Relaxed structures: Ba4B2O6BrCl

In Ba4B2O6BrCl, every Ba atom was replaced by Ca or Sr. Each began in the structure of Ba4B2O6BrCl, and the atoms and the lattice relaxed within its symmetry.

Ba4B2O6BrCl (P3m1), relaxed in r2SCAN:
{"group": "P3m1", "cell": {"a": 5.511, "c": 10.924}, "sites": [["B", "1a", 0, 0, 0.135], ["B", "1a", 0, 0, 0.8657], ["Ba", "1b", "1/3", "2/3", 0.0764], ["Ba", "1b", "1/3", "2/3", 0.6971], ["Ba", "1c", "2/3", "1/3", 0.3034], ["Ba", "1c", "2/3", "1/3", 0.927], ["Br", "1c", "2/3", "1/3", 0.6109], ["Cl", "1b", "1/3", "2/3", 0.3823], ["O", "3d", 0.1452, 0.2904, 0.8661], ["O", "3d", 0.2903, 0.1452, 0.1346]]}

Ba4B2O6BrCl (P3m1), relaxed in r2SCAN+D3(BJ)-ATM:
{"group": "P3m1", "cell": {"a": 5.497, "c": 10.861}, "sites": [["B", "1a", 0, 0, 0.1353], ["B", "1a", 0, 0, 0.8653], ["Ba", "1b", "1/3", "2/3", 0.0763], ["Ba", "1b", "1/3", "2/3", 0.6958], ["Ba", "1c", "2/3", "1/3", 0.3044], ["Ba", "1c", "2/3", "1/3", 0.927], ["Br", "1c", "2/3", "1/3", 0.6111], ["Cl", "1b", "1/3", "2/3", 0.3829], ["O", "3d", 0.1455, 0.291, 0.8658], ["O", "3d", 0.2909, 0.1454, 0.1349]]}

Ca4B2O6BrCl (P3m1), unstable to distortion according to a learned potential, relaxed in PBEsol:
{"group": "P3m1", "cell": {"a": 5.102, "c": 9.481}, "sites": [["B", "1a", 0, 0, 0.1366], ["B", "1a", 0, 0, 0.864], ["Br", "1c", "2/3", "1/3", 0.6107], ["Ca", "1b", "1/3", "2/3", 0.073], ["Ca", "1b", "1/3", "2/3", 0.7008], ["Ca", "1c", "2/3", "1/3", 0.2988], ["Ca", "1c", "2/3", "1/3", 0.9311], ["Cl", "1b", "1/3", "2/3", 0.3829], ["O", "3d", 0.1558, 0.3115, 0.8663], ["O", "3d", 0.3113, 0.1557, 0.1344]]}

Ca4B2O6BrCl (P3m1), unstable to distortion according to a learned potential, relaxed in r2SCAN+D3(BJ)-ATM:
{"group": "P3m1", "cell": {"a": 5.104, "c": 9.533}, "sites": [["B", "1a", 0, 0, 0.1371], ["B", "1a", 0, 0, 0.8637], ["Br", "1c", "2/3", "1/3", 0.6105], ["Ca", "1b", "1/3", "2/3", 0.0729], ["Ca", "1b", "1/3", "2/3", 0.7006], ["Ca", "1c", "2/3", "1/3", 0.2991], ["Ca", "1c", "2/3", "1/3", 0.9313], ["Cl", "1b", "1/3", "2/3", 0.3825], ["O", "3d", 0.1551, 0.3103, 0.8663], ["O", "3d", 0.3101, 0.155, 0.1345]]}

Sr4B2O6BrCl (P3m1), relaxed in PBEsol:
{"group": "P3m1", "cell": {"a": 5.266, "c": 10.093}, "sites": [["B", "1a", 0, 0, 0.1346], ["B", "1a", 0, 0, 0.866], ["Br", "1c", "2/3", "1/3", 0.611], ["Cl", "1b", "1/3", "2/3", 0.3833], ["O", "3d", 0.1517, 0.3033, 0.8669], ["O", "3d", 0.3032, 0.1516, 0.1337], ["Sr", "1b", "1/3", "2/3", 0.0752], ["Sr", "1b", "1/3", "2/3", 0.698], ["Sr", "1c", "2/3", "1/3", 0.3018], ["Sr", "1c", "2/3", "1/3", 0.9283]]}

Sr4B2O6BrCl (P3m1), relaxed in r2SCAN+D3(BJ)-ATM:
{"group": "P3m1", "cell": {"a": 5.278, "c": 10.164}, "sites": [["B", "1a", 0, 0, 0.1351], ["B", "1a", 0, 0, 0.8656], ["Br", "1c", "2/3", "1/3", 0.6107], ["Cl", "1b", "1/3", "2/3", 0.3832], ["O", "3d", 0.1508, 0.3016, 0.8668], ["O", "3d", 0.3015, 0.1507, 0.1339], ["Sr", "1b", "1/3", "2/3", 0.075], ["Sr", "1b", "1/3", "2/3", 0.6978], ["Sr", "1c", "2/3", "1/3", 0.3021], ["Sr", "1c", "2/3", "1/3", 0.9286]]}

Sr4B2O6BrCl (P3m1), held on the lattice of Ba4B2O6BrCl, relaxed in r2SCAN:
{"group": "P3m1", "cell": {"a": 5.511, "c": 10.925}, "sites": [["B", "1a", 0, 0, 0.1278], ["B", "1a", 0, 0, 0.8744], ["Br", "1c", "2/3", "1/3", 0.6256], ["Cl", "1b", "1/3", "2/3", 0.3534], ["O", "3d", 0.146, 0.292, 0.8751], ["O", "3d", 0.2923, 0.1461, 0.127], ["Sr", "1b", "1/3", "2/3", 0.0747], ["Sr", "1b", "1/3", "2/3", 0.7258], ["Sr", "1c", "2/3", "1/3", 0.2792], ["Sr", "1c", "2/3", "1/3", 0.9328]]}

Sr4B2O6BrCl (P3m1), held on the lattice of Ba4B2O6BrCl, relaxed in PBEsol:
{"group": "P3m1", "cell": {"a": 5.466, "c": 10.754}, "sites": [["B", "1a", 0, 0, 0.128], ["B", "1a", 0, 0, 0.8741], ["Br", "1c", "2/3", "1/3", 0.6245], ["Cl", "1b", "1/3", "2/3", 0.3549], ["O", "3d", 0.1475, 0.2949, 0.8746], ["O", "3d", 0.2952, 0.1476, 0.1274], ["Sr", "1b", "1/3", "2/3", 0.075], ["Sr", "1b", "1/3", "2/3", 0.7236], ["Sr", "1c", "2/3", "1/3", 0.2812], ["Sr", "1c", "2/3", "1/3", 0.9325]]}

Sr4B2O6BrCl (P3m1), held on the lattice of Ba4B2O6BrCl, relaxed in r2SCAN+D3(BJ)-ATM:
{"group": "P3m1", "cell": {"a": 5.497, "c": 10.861}, "sites": [["B", "1a", 0, 0, 0.1284], ["B", "1a", 0, 0, 0.8738], ["Br", "1c", "2/3", "1/3", 0.6231], ["Cl", "1b", "1/3", "2/3", 0.3558], ["O", "3d", 0.1463, 0.2926, 0.8745], ["O", "3d", 0.2929, 0.1464, 0.1276], ["Sr", "1b", "1/3", "2/3", 0.0749], ["Sr", "1b", "1/3", "2/3", 0.7237], ["Sr", "1c", "2/3", "1/3", 0.2813], ["Sr", "1c", "2/3", "1/3", 0.9328]]}
